Relaxed structures: Cd2Zn4S5Se

In Cd2Zn4S5Se, every Zn atom was replaced by Be or Mg. Each began in the structure of Cd2Zn4S5Se, and the atoms and the lattice relaxed within its symmetry.

Cd2Zn4S5Se (R3m), relaxed in LDA+U (VASP):
{"group": "R3m", "cell": {"a": 3.839, "c": 57.183}, "sites": [["Cd", "3a", 0, 0, 0.2246], ["Cd", "3a", 0, 0, 0.4406], ["S", "3a", 0, 0, 0.3972], ["S", "3a", 0, 0, 0.5763], ["S", "3a", 0, 0, 0.6792], ["S", "3a", 0, 0, 0.7924], ["S", "3a", 0, 0, 0.9607], ["Se", "3a", 0, 0, 0.1794], ["Zn", "3a", 0, 0, 0.0003], ["Zn", "3a", 0, 0, 0.6156], ["Zn", "3a", 0, 0, 0.7187], ["Zn", "3a", 0, 0, 0.8316]]}

Cd2Zn4S5Se (R3m), relaxed in vdW-DF3-opt1 (Quantum ESPRESSO):
{"group": "R3m", "cell": {"a": 3.925, "c": 58.424}, "sites": [["Cd", "3a", 0, 0, 0.5589], ["Cd", "3a", 0, 0, 0.7755], ["S", "3a", 0, 0, 0.0395], ["S", "3a", 0, 0, 0.208], ["S", "3a", 0, 0, 0.3207], ["S", "3a", 0, 0, 0.4245], ["S", "3a", 0, 0, 0.602], ["Se", "3a", 0, 0, 0.8203], ["Zn", "3a", 0, 0, 0.1685], ["Zn", "3a", 0, 0, 0.2809], ["Zn", "3a", 0, 0, 0.3849], ["Zn", "3a", 0, 0, 0.9996]]}

Cd2Zn4S5Se (R3m), relaxed in r2SCAN+D3(BJ) (our DFT code):
{"group": "R3m", "cell": {"a": 3.922, "c": 58.376}, "sites": [["Cd", "3a", 0, 0, 0.2245], ["Cd", "3a", 0, 0, 0.4411], ["S", "3a", 0, 0, 0.398], ["S", "3a", 0, 0, 0.5754], ["S", "3a", 0, 0, 0.6793], ["S", "3a", 0, 0, 0.7921], ["S", "3a", 0, 0, 0.9605], ["Se", "3a", 0, 0, 0.1797], ["Zn", "3a", 0, 0, 0.0003], ["Zn", "3a", 0, 0, 0.615], ["Zn", "3a", 0, 0, 0.7191], ["Zn", "3a", 0, 0, 0.8315]]}

Cd2Zn4S5Se (R3m), relaxed in PBE0 (our DFT code):
{"group": "R3m", "cell": {"a": 3.964, "c": 58.728}, "sites": [["Cd", "3a", 0, 0, 0.5585], ["Cd", "3a", 0, 0, 0.7754], ["S", "3a", 0, 0, 0.0397], ["S", "3a", 0, 0, 0.2082], ["S", "3a", 0, 0, 0.3206], ["S", "3a", 0, 0, 0.425], ["S", "3a", 0, 0, 0.6017], ["Se", "3a", 0, 0, 0.8203], ["Zn", "3a", 0, 0, 0.1684], ["Zn", "3a", 0, 0, 0.2807], ["Zn", "3a", 0, 0, 0.3852], ["Zn", "3a", 0, 0, 0.9997]]}

Cd2Zn4S5Se (R3m), relaxed in LDA (CP2K):
{"group": "R3m", "cell": {"a": 3.884, "c": 57.84}, "sites": [["Cd", "3a", 0, 0, 0.559], ["Cd", "3a", 0, 0, 0.7755], ["S", "3a", 0, 0, 0.0395], ["S", "3a", 0, 0, 0.2079], ["S", "3a", 0, 0, 0.3207], ["S", "3a", 0, 0, 0.4244], ["S", "3a", 0, 0, 0.6022], ["Se", "3a", 0, 0, 0.8203], ["Zn", "3a", 0, 0, 0.1684], ["Zn", "3a", 0, 0, 0.281], ["Zn", "3a", 0, 0, 0.3848], ["Zn", "3a", 0, 0, 0.9996]]}

Cd2Be4S5Se (R3m), relaxed in PBEsol (our DFT code):
{"group": "R3m", "cell": {"a": 3.651, "c": 55.482}, "sites": [["Be", "3a", 0, 0, 0.6175], ["Be", "3a", 0, 0, 0.716], ["Be", "3a", 0, 0, 0.8315], ["Be", "3a", 0, 0, 0], ["Cd", "3a", 0, 0, 0.2246], ["Cd", "3a", 0, 0, 0.4387], ["S", "3a", 0, 0, 0.3942], ["S", "3a", 0, 0, 0.5804], ["S", "3a", 0, 0, 0.6786], ["S", "3a", 0, 0, 0.7945], ["S", "3a", 0, 0, 0.9624], ["Se", "3a", 0, 0, 0.1782]]}

Cd2Be4S5Se (R3m), relaxed in r2SCAN (our DFT code):
{"group": "R3m", "cell": {"a": 3.679, "c": 55.928}, "sites": [["Be", "3a", 0, 0, 0.6173], ["Be", "3a", 0, 0, 0.7158], ["Be", "3a", 0, 0, 0.8315], ["Be", "3a", 0, 0, 0.9998], ["Cd", "3a", 0, 0, 0.2247], ["Cd", "3a", 0, 0, 0.4388], ["S", "3a", 0, 0, 0.3942], ["S", "3a", 0, 0, 0.5804], ["S", "3a", 0, 0, 0.6787], ["S", "3a", 0, 0, 0.7946], ["S", "3a", 0, 0, 0.9625], ["Se", "3a", 0, 0, 0.1783]]}

Cd2Be4S5Se (R3m), relaxed in LDA+U (VASP):
{"group": "R3m", "cell": {"a": 3.624, "c": 55.109}, "sites": [["Be", "3a", 0, 0, 0.6175], ["Be", "3a", 0, 0, 0.716], ["Be", "3a", 0, 0, 0.8316], ["Be", "3a", 0, 0, 0], ["Cd", "3a", 0, 0, 0.2246], ["Cd", "3a", 0, 0, 0.4386], ["S", "3a", 0, 0, 0.3941], ["S", "3a", 0, 0, 0.5805], ["S", "3a", 0, 0, 0.6786], ["S", "3a", 0, 0, 0.7946], ["S", "3a", 0, 0, 0.9624], ["Se", "3a", 0, 0, 0.1782]]}

Cd2Be4S5Se (R3m), relaxed in r2SCAN+D3(BJ) (our DFT code):
{"group": "R3m", "cell": {"a": 3.655, "c": 55.723}, "sites": [["Be", "3a", 0, 0, 0.6174], ["Be", "3a", 0, 0, 0.7158], ["Be", "3a", 0, 0, 0.8315], ["Be", "3a", 0, 0, 0.9999], ["Cd", "3a", 0, 0, 0.2246], ["Cd", "3a", 0, 0, 0.4387], ["S", "3a", 0, 0, 0.3942], ["S", "3a", 0, 0, 0.5805], ["S", "3a", 0, 0, 0.6786], ["S", "3a", 0, 0, 0.7946], ["S", "3a", 0, 0, 0.9625], ["Se", "3a", 0, 0, 0.1783]]}

Cd2Be4S5Se (R3m), relaxed in PBE0 (our DFT code):
{"group": "R3m", "cell": {"a": 3.675, "c": 55.765}, "sites": [["Be", "3a", 0, 0, 0.0002], ["Be", "3a", 0, 0, 0.1685], ["Be", "3a", 0, 0, 0.2842], ["Be", "3a", 0, 0, 0.3826], ["Cd", "3a", 0, 0, 0.5611], ["Cd", "3a", 0, 0, 0.7752], ["S", "3a", 0, 0, 0.0375], ["S", "3a", 0, 0, 0.2055], ["S", "3a", 0, 0, 0.3214], ["S", "3a", 0, 0, 0.4195], ["S", "3a", 0, 0, 0.6059], ["Se", "3a", 0, 0, 0.8218]]}

Cd2Mg4S5Se (R3m), relaxed in PBEsol (our DFT code):
{"group": "R3m", "cell": {"a": 4.083, "c": 59.411}, "sites": [["Cd", "3a", 0, 0, 0.2246], ["Cd", "3a", 0, 0, 0.4424], ["Mg", "3a", 0, 0, 0.0004], ["Mg", "3a", 0, 0, 0.6138], ["Mg", "3a", 0, 0, 0.7211], ["Mg", "3a", 0, 0, 0.8317], ["S", "3a", 0, 0, 0.4], ["S", "3a", 0, 0, 0.5726], ["S", "3a", 0, 0, 0.6798], ["S", "3a", 0, 0, 0.7905], ["S", "3a", 0, 0, 0.9594], ["Se", "3a", 0, 0, 0.1804]]}

Cd2Mg4S5Se (R3m), relaxed in r2SCAN (our DFT code):
{"group": "R3m", "cell": {"a": 4.097, "c": 59.792}, "sites": [["Cd", "3a", 0, 0, 0.2245], ["Cd", "3a", 0, 0, 0.4423], ["Mg", "3a", 0, 0, 0.0004], ["Mg", "3a", 0, 0, 0.6139], ["Mg", "3a", 0, 0, 0.7209], ["Mg", "3a", 0, 0, 0.8317], ["S", "3a", 0, 0, 0.3998], ["S", "3a", 0, 0, 0.5729], ["S", "3a", 0, 0, 0.6798], ["S", "3a", 0, 0, 0.7908], ["S", "3a", 0, 0, 0.9595], ["Se", "3a", 0, 0, 0.1802]]}

Cd2Mg4S5Se (R3m), relaxed in LDA+U (VASP):
{"group": "R3m", "cell": {"a": 4.046, "c": 58.866}, "sites": [["Cd", "3a", 0, 0, 0.2246], ["Cd", "3a", 0, 0, 0.4423], ["Mg", "3a", 0, 0, 0.0004], ["Mg", "3a", 0, 0, 0.6138], ["Mg", "3a", 0, 0, 0.7211], ["Mg", "3a", 0, 0, 0.8317], ["S", "3a", 0, 0, 0.3999], ["S", "3a", 0, 0, 0.5727], ["S", "3a", 0, 0, 0.6798], ["S", "3a", 0, 0, 0.7905], ["S", "3a", 0, 0, 0.9594], ["Se", "3a", 0, 0, 0.1804]]}

Cd2Mg4S5Se (R3m), relaxed in vdW-DF3-opt1 (Quantum ESPRESSO):
{"group": "R3m", "cell": {"a": 4.085, "c": 59.552}, "sites": [["Cd", "3a", 0, 0, 0.2246], ["Cd", "3a", 0, 0, 0.4422], ["Mg", "3a", 0, 0, 0.0004], ["Mg", "3a", 0, 0, 0.614], ["Mg", "3a", 0, 0, 0.7209], ["Mg", "3a", 0, 0, 0.8317], ["S", "3a", 0, 0, 0.3997], ["S", "3a", 0, 0, 0.573], ["S", "3a", 0, 0, 0.6798], ["S", "3a", 0, 0, 0.7907], ["S", "3a", 0, 0, 0.9595], ["Se", "3a", 0, 0, 0.1802]]}

Cd2Mg4S5Se (R3m), relaxed in r2SCAN+D3(BJ) (our DFT code):
{"group": "R3m", "cell": {"a": 4.076, "c": 59.475}, "sites": [["Cd", "3a", 0, 0, 0.5577], ["Cd", "3a", 0, 0, 0.7755], ["Mg", "3a", 0, 0, 0.1683], ["Mg", "3a", 0, 0, 0.2791], ["Mg", "3a", 0, 0, 0.3861], ["Mg", "3a", 0, 0, 0.9996], ["S", "3a", 0, 0, 0.0405], ["S", "3a", 0, 0, 0.2092], ["S", "3a", 0, 0, 0.3202], ["S", "3a", 0, 0, 0.427], ["S", "3a", 0, 0, 0.6003], ["Se", "3a", 0, 0, 0.8198]]}

Cd2Mg4S5Se (R3m), relaxed in PBE0 (our DFT code):
{"group": "R3m", "cell": {"a": 4.099, "c": 59.769}, "sites": [["Cd", "3a", 0, 0, 0.2246], ["Cd", "3a", 0, 0, 0.4423], ["Mg", "3a", 0, 0, 0.0004], ["Mg", "3a", 0, 0, 0.6139], ["Mg", "3a", 0, 0, 0.7208], ["Mg", "3a", 0, 0, 0.8317], ["S", "3a", 0, 0, 0.3997], ["S", "3a", 0, 0, 0.5729], ["S", "3a", 0, 0, 0.6798], ["S", "3a", 0, 0, 0.7907], ["S", "3a", 0, 0, 0.9595], ["Se", "3a", 0, 0, 0.1802]]}

Cd2Mg4S5Se (R3m), relaxed in LDA (CP2K):
{"group": "R3m", "cell": {"a": 4.072, "c": 59.251}, "sites": [["Cd", "3a", 0, 0, 0.2244], ["Cd", "3a", 0, 0, 0.4425], ["Mg", "3a", 0, 0, 0.0006], ["Mg", "3a", 0, 0, 0.6136], ["Mg", "3a", 0, 0, 0.7215], ["Mg", "3a", 0, 0, 0.8316], ["S", "3a", 0, 0, 0.4002], ["S", "3a", 0, 0, 0.5722], ["S", "3a", 0, 0, 0.6801], ["S", "3a", 0, 0, 0.7904], ["S", "3a", 0, 0, 0.9594], ["Se", "3a", 0, 0, 0.1802]]}
